Relaxed structures: Ag2In2Se3Te

In Ag2In2Se3Te, one Te atom in 4 was replaced by P, As or Br. All runs used one cell of 32 atoms, in which the atoms and the lattice relaxed.

Ag2In2Se3Te (C2), relaxed in optPBE-vdW (VASP):
{"group": "C2", "cell": {"a": 13.772, "b": 6.302, "c": 6.365, "beta": 116.78}, "sites": [["Ag", "4c", 0.1319, 0.9994, 0.8678], ["In", "4c", 0.1275, 0.5182, 0.385], ["Se", "2b", 0, 0.7592, 0.5], ["Se", "4c", 0.2495, 0.7639, 0.2569], ["Te", "2a", 0, 0.2515, 0]]}

Ag2In2Se3Te (C2), relaxed in r2SCAN+rVV10 (our DFT code):
{"group": "C2", "cell": {"a": 13.472, "b": 6.171, "c": 6.248, "beta": 116.82}, "sites": [["Ag", "4c", 0.1332, 0.998, 0.8692], ["In", "4c", 0.1271, 0.5188, 0.3848], ["Se", "2b", 0, 0.7596, 0.5], ["Se", "4c", 0.2498, 0.7642, 0.2593], ["Te", "2a", 0, 0.2521, 0]]}

P substituting for Te in Ag2In2Se3Te (C2), 1 in 4, relaxed in r2SCAN (our DFT code):
32
Lattice="2.7931 6.1632 -5.5369 -2.7931 6.1632 5.5369 13.4846 0 0.0569" pbc="T T T"
Ag 14.133 6.132 -4.765
Se 5.527 4.683 -4.104
In 10.114 6.16 -3.575
Se 1.458 4.663 -2.765
Se 8.188 7.759 -2.708
In 12.849 3.208 -2.105
In 6.124 6.298 -2.118
In 12.767 9.32 -2.095
Se 10.839 4.732 -1.458
Se 4.121 1.596 -1.38
Se 4.122 7.819 -1.377
Ag 8.921 3.066 -0.735
Ag 2.191 6.142 -0.69
Ag 8.597 9.41 -0.619
Te 0 1.562 0
Te 6.742 4.631 0.028
Te 0 7.699 0
P 6.742 10.843 0.028
Ag 11.293 6.142 0.747
Ag 4.888 9.41 0.676
Ag 4.564 3.066 0.792
Se 9.363 1.596 1.437
Se 9.363 7.819 1.434
Se 2.646 4.732 1.515
In 0.636 3.208 2.162
In 7.36 6.298 2.175
In 0.718 9.32 2.152
Se 12.027 4.663 2.822
Se 5.296 7.759 2.765
In 3.371 6.16 3.632
Se 7.958 4.683 4.161
Ag -0.648 6.132 4.821

P substituting for Te in Ag2In2Se3Te (C2), 1 in 4, relaxed in PBEsol (our DFT code):
32
Lattice="2.7567 6.0746 -5.4452 -2.7567 6.0746 5.4452 13.4668 0 0.1355" pbc="T T T"
Ag 14.087 6.044 -4.618
Se 5.504 4.614 -4.047
In 10.074 6.059 -3.47
Se 1.427 4.638 -2.715
Se 8.164 7.686 -2.62
In 6.102 6.216 -2.054
In 12.81 3.166 -1.996
In 12.748 9.195 -2
Se 4.093 1.563 -1.304
Se 10.784 4.66 -1.331
Se 4.085 7.707 -1.297
Ag 8.889 3.014 -0.671
Ag 2.174 6.063 -0.669
Ag 8.613 9.272 -0.556
Te 0 1.504 0
Te 0 7.565 0
Te 6.733 4.534 0.068
P 6.733 10.633 0.068
Ag 4.854 9.272 0.691
Ag 4.578 3.014 0.806
Ag 11.293 6.063 0.804
Se 9.374 1.563 1.44
Se 9.381 7.707 1.433
Se 2.683 4.66 1.467
In 0.657 3.166 2.132
In 0.719 9.195 2.135
In 7.365 6.216 2.189
Se 5.303 7.686 2.755
Se 12.039 4.638 2.85
In 3.392 6.059 3.605
Se 7.963 4.614 4.183
Ag -0.62 6.044 4.753

P substituting for Te in Ag2In2Se3Te (C2), 1 in 4, relaxed in optPBE-vdW (VASP):
32
Lattice="2.8338 6.2473 -5.6091 -2.8338 6.2473 5.6091 13.7108 0 0.0725" pbc="T T T"
Ag 14.366 6.221 -4.809
Se 5.613 4.75 -4.163
In 10.278 6.237 -3.621
Se 1.474 4.736 -2.8
Se 8.326 7.872 -2.731
In 13.057 3.249 -2.115
In 6.224 6.385 -2.135
In 12.983 9.445 -2.11
Se 11.01 4.798 -1.454
Se 4.186 1.618 -1.379
Se 4.184 7.928 -1.375
Ag 9.063 3.109 -0.746
Ag 2.224 6.231 -0.701
Ag 8.753 9.548 -0.622
Te 0 1.569 0
Te 6.855 4.68 0.036
Te 0 7.79 0
P 6.855 10.969 0.036
Ag 4.958 9.548 0.695
Ag 4.648 3.109 0.819
Ag 11.487 6.231 0.774
Se 9.527 7.928 1.448
Se 9.524 1.618 1.451
Se 2.701 4.798 1.526
In 0.654 3.249 2.188
In 7.487 6.385 2.208
In 0.728 9.445 2.182
Se 5.385 7.872 2.804
Se 12.236 4.736 2.872
In 3.433 6.237 3.694
Se 8.098 4.75 4.236
Ag -0.655 6.221 4.882

P substituting for Te in Ag2In2Se3Te (C2), 1 in 4, relaxed in r2SCAN+rVV10 (our DFT code):
32
Lattice="2.7761 6.1228 -5.504 -2.7761 6.1228 5.504 13.4113 0 0.0608" pbc="T T T"
Ag 14.047 6.088 -4.73
Se 5.501 4.654 -4.084
In 10.057 6.121 -3.555
Se 1.453 4.641 -2.75
Se 8.148 7.718 -2.684
In 12.782 3.188 -2.086
In 6.093 6.258 -2.1
In 12.694 9.258 -2.074
Se 4.096 1.59 -1.364
Se 10.78 4.707 -1.443
Se 4.096 7.771 -1.361
Ag 8.882 3.044 -0.735
Ag 2.189 6.097 -0.689
Ag 8.559 9.346 -0.609
Te 0 1.54 0
Te 6.706 4.587 0.03
Te 0 7.634 0
P 6.706 10.764 0.03
Ag 11.222 6.097 0.749
Ag 4.852 9.346 0.67
Ag 4.529 3.044 0.796
Se 9.315 1.59 1.424
Se 9.315 7.771 1.422
Se 2.632 4.707 1.504
In 0.629 3.188 2.147
In 0.717 9.258 2.135
In 7.319 6.258 2.161
Se 5.263 7.718 2.745
Se 11.959 4.641 2.811
In 3.354 6.121 3.615
Se 7.911 4.654 4.145
Ag -0.635 6.088 4.791

As substituting for Te in Ag2In2Se3Te (C2), 1 in 4, relaxed in r2SCAN (our DFT code):
32
Lattice="2.7945 6.1603 -5.565 -2.7945 6.1603 5.565 13.5202 0 0.0718" pbc="T T T"
Ag 14.157 6.155 -4.768
Se 5.514 4.705 -4.123
In 10.156 6.154 -3.554
Se 1.446 4.67 -2.791
Se 8.195 7.752 -2.753
In 12.879 3.219 -2.084
In 6.138 6.295 -2.121
In 12.812 9.327 -2.086
Se 4.137 1.613 -1.402
Se 10.874 4.745 -1.424
Se 4.124 7.816 -1.412
Ag 8.951 3.079 -0.708
Ag 2.181 6.149 -0.719
Ag 8.757 9.302 -0.659
Te 0 1.57 0
Te 6.76 4.643 0.036
Te 0 7.71 0
As 6.76 10.741 0.036
Ag 4.764 9.302 0.731
Ag 4.569 3.079 0.78
Ag 11.339 6.149 0.79
Se 9.383 1.613 1.474
Se 2.646 4.745 1.495
Se 9.396 7.816 1.484
In 0.641 3.219 2.155
In 7.382 6.295 2.193
In 0.708 9.327 2.158
Se 5.325 7.752 2.825
Se 12.074 4.67 2.863
In 3.364 6.154 3.626
Se 8.007 4.705 4.194
Ag -0.637 6.155 4.84

As substituting for Te in Ag2In2Se3Te (C2), 1 in 4, relaxed in PBEsol (our DFT code):
32
Lattice="2.7572 6.0826 -5.463 -2.7572 6.0826 5.463 13.5003 0 0.1512" pbc="T T T"
Ag 14.112 6.079 -4.615
Se 5.495 4.643 -4.062
In 10.118 6.07 -3.441
Se 1.414 4.653 -2.739
Se 8.169 7.693 -2.661
In 6.114 6.224 -2.054
In 12.837 3.183 -1.976
In 12.789 9.223 -1.985
Se 4.102 1.585 -1.323
Se 10.816 4.678 -1.294
Se 4.082 7.71 -1.326
Ag 2.158 6.075 -0.693
Ag 8.917 3.033 -0.641
Ag 8.756 9.179 -0.597
Te 0 1.518 0
Te 0 7.59 0
Te 6.75 4.553 0.076
As 6.75 10.557 0.076
Ag 4.744 9.179 0.748
Ag 4.583 3.033 0.792
Ag 11.342 6.075 0.844
Se 2.684 4.678 1.445
Se 9.398 1.585 1.474
Se 9.418 7.71 1.477
In 0.663 3.183 2.127
In 0.712 9.223 2.136
In 7.386 6.224 2.205
Se 5.332 7.693 2.812
Se 12.086 4.653 2.89
In 3.382 6.07 3.592
Se 8.005 4.643 4.213
Ag -0.611 6.079 4.766

As substituting for Te in Ag2In2Se3Te (C2), 1 in 4, relaxed in optPBE-vdW (VASP):
32
Lattice="2.8339 6.2393 -5.6399 -2.8339 6.2393 5.6399 13.7571 0 0.0961" pbc="T T T"
Ag 14.399 6.241 -4.81
Se 5.61 4.77 -4.188
In 10.328 6.224 -3.594
Se 1.466 4.744 -2.833
Se 8.333 7.863 -2.785
In 13.099 3.267 -2.083
In 6.243 6.376 -2.138
In 13.032 9.445 -2.091
Se 4.203 1.635 -1.402
Se 11.054 4.813 -1.405
Se 4.186 7.919 -1.417
Ag 9.106 3.123 -0.704
Ag 2.21 6.233 -0.736
Ag 8.926 9.405 -0.661
Te 0 1.578 0
Te 6.879 4.689 0.048
Te 0 7.795 0
As 6.879 10.839 0.048
Ag 4.652 3.123 0.8
Ag 11.547 6.233 0.832
Ag 4.831 9.405 0.757
Se 9.554 1.635 1.498
Se 2.703 4.813 1.501
Se 9.571 7.919 1.514
In 0.658 3.267 2.179
In 7.514 6.376 2.234
In 0.725 9.445 2.187
Se 12.291 4.744 2.929
Se 5.424 7.863 2.881
In 3.429 6.224 3.69
Se 8.147 4.77 4.284
Ag -0.642 6.241 4.906

As substituting for Te in Ag2In2Se3Te (C2), 1 in 4, relaxed in r2SCAN+rVV10 (our DFT code):
32
Lattice="2.7793 6.1126 -5.5374 -2.7793 6.1126 5.5374 13.4431 0 0.0695" pbc="T T T"
Ag 14.067 6.107 -4.74
Se 5.485 4.675 -4.11
In 10.095 6.1 -3.547
Se 1.443 4.641 -2.78
Se 8.153 7.7 -2.744
In 12.81 3.197 -2.07
In 6.107 6.248 -2.107
In 12.735 9.253 -2.071
Se 4.117 1.605 -1.39
Se 10.814 4.719 -1.413
Se 4.1 7.763 -1.401
Ag 8.915 3.056 -0.711
Ag 2.181 6.101 -0.722
Ag 8.719 9.223 -0.665
Te 0 1.545 0
Te 6.722 4.592 0.035
Te 0 7.634 0
As 6.722 10.634 0.035
Ag 4.724 9.223 0.735
Ag 4.528 3.056 0.78
Ag 11.262 6.101 0.792
Se 9.327 1.605 1.459
Se 2.629 4.719 1.482
Se 9.343 7.763 1.471
In 0.634 3.197 2.14
In 0.708 9.253 2.141
In 7.337 6.248 2.177
Se 12.001 4.641 2.849
Se 5.29 7.7 2.814
In 3.348 6.1 3.617
Se 7.958 4.675 4.179
Ag -0.623 6.107 4.81

Br substituting for Te in Ag2In2Se3Te (C2), 1 in 4, relaxed in r2SCAN (our DFT code):
32
Lattice="2.8182 6.2073 -5.6058 -2.8182 6.2073 5.6058 13.6272 0 0.0684" pbc="T T T"
Ag 14.27 6.174 -4.808
Se 5.535 4.74 -4.141
Se 12.304 7.821 -4.08
In 10.305 6.338 -3.267
Se 1.433 4.728 -2.789
Se 8.178 7.817 -2.827
In 13.02 3.225 -2.079
In 6.14 6.33 -2.138
In 12.962 9.437 -2.096
Se 4.152 7.892 -1.443
Se 10.957 4.68 -1.35
Ag 9.072 9.152 -0.756
Ag 2.194 6.229 -0.709
Ag 8.967 3.089 -0.609
Te 0 1.545 0
Te 6.814 4.713 0.034
Te 0 7.797 0
Br 6.814 11.101 0.034
Ag 4.66 3.089 0.677
Ag 11.433 6.229 0.777
Ag 4.555 9.152 0.824
Se 2.67 4.68 1.418
Se 9.475 7.892 1.511
In 0.607 3.225 2.147
In 7.487 6.33 2.207
In 0.665 9.437 2.164
Se 12.194 4.728 2.857
Se 5.449 7.817 2.896
In 3.322 6.338 3.335
Se 1.323 7.821 4.149
Se 8.092 4.74 4.21
Ag -0.642 6.174 4.876

Br substituting for Te in Ag2In2Se3Te (C2), 1 in 4, relaxed in PBEsol (our DFT code):
32
Lattice="2.7729 6.1313 -5.5166 -2.7729 6.1313 5.5166 13.5468 0 0.1369" pbc="T T T"
Ag 14.167 6.097 -4.665
Se 5.506 4.682 -4.101
In 10.221 6.255 -3.161
Se 1.417 4.706 -2.745
Se 8.115 7.767 -2.739
In 6.091 6.254 -2.082
In 12.933 3.188 -1.986
In 12.865 9.319 -1.998
Se 4.092 1.585 -1.384
Se 4.098 7.793 -1.367
Se 10.864 4.613 -1.227
Ag 2.173 6.151 -0.692
Ag 8.972 9.072 -0.689
Ag 8.899 3.039 -0.554
Te 0 1.495 0
Te 0 7.665 0
Te 6.773 4.626 0.068
Br 6.773 10.919 0.068
Ag 4.648 3.039 0.691
Ag 11.374 6.151 0.829
Ag 4.575 9.072 0.826
Se 2.683 4.613 1.364
Se 9.455 1.585 1.521
Se 9.449 7.793 1.504
In 0.614 3.188 2.123
In 0.682 9.319 2.135
In 7.456 6.254 2.219
Se 12.13 4.706 2.882
Se 5.432 7.767 2.876
In 3.326 6.255 3.298
Se 8.04 4.682 4.238
Ag -0.62 6.097 4.802

Br substituting for Te in Ag2In2Se3Te (C2), 1 in 4, relaxed in optPBE-vdW (VASP):
32
Lattice="2.8622 6.3009 -5.6766 -2.8622 6.3009 5.6766 13.8543 0 0.0763" pbc="T T T"
Ag 14.52 6.267 -4.856
Se 5.63 4.805 -4.211
In 10.48 6.453 -3.311
Se 8.306 7.942 -2.876
Se 1.465 4.806 -2.82
In 6.241 6.417 -2.165
In 13.241 3.27 -2.106
In 13.175 9.571 -2.107
Se 4.193 1.639 -1.452
Se 11.142 4.759 -1.367
Se 4.22 8.005 -1.443
Ag 9.222 9.279 -0.779
Ag 2.233 6.326 -0.718
Ag 9.126 3.162 -0.611
Te 0 1.563 0
Te 6.927 4.768 0.038
Te 0 7.889 0
Br 6.927 11.259 0.038
Ag 4.728 3.162 0.687
Ag 11.621 6.326 0.794
Ag 4.633 9.279 0.855
Se 2.712 4.759 1.444
Se 9.662 1.639 1.528
Se 9.634 8.005 1.52
In 0.613 3.27 2.182
In 7.613 6.417 2.241
In 0.679 9.571 2.184
Se 12.39 4.806 2.896
Se 5.549 7.942 2.953
In 3.374 6.453 3.387
Se 8.224 4.805 4.287
Ag -0.666 6.267 4.932

Br substituting for Te in Ag2In2Se3Te (C2), 1 in 4, relaxed in r2SCAN+rVV10 (our DFT code):
32
Lattice="2.7897 6.151 -5.5832 -2.7897 6.151 5.5832 13.5225 0 0.0847" pbc="T T T"
Ag 14.133 6.099 -4.78
Se 5.507 4.7 -4.118
Se 12.196 7.734 -4.031
In 10.207 6.251 -3.217
Se 1.423 4.703 -2.776
Se 8.113 7.77 -2.802
In 6.089 6.285 -2.121
In 12.854 9.354 -2.068
In 12.926 3.199 -2.036
Se 4.119 7.849 -1.433
Se 10.861 4.619 -1.289
Ag 2.194 6.185 -0.71
Ag 8.942 9.104 -0.723
Ag 8.884 3.023 -0.571
Te 0 1.504 0
Te 6.761 4.676 0.042
Te 0 7.722 0
Br 6.761 10.992 0.042
Ag 4.639 3.023 0.655
Ag 11.329 6.185 0.795
Ag 4.58 9.104 0.808
Se 2.661 4.619 1.374
Se 9.403 7.849 1.518
In 0.597 3.199 2.121
In 7.433 6.285 2.206
In 0.668 9.354 2.153
Se 12.099 4.703 2.861
Se 5.409 7.77 2.887
In 3.316 6.251 3.301
Se 1.326 7.734 4.116
Se 8.016 4.7 4.203
Ag -0.611 6.099 4.865
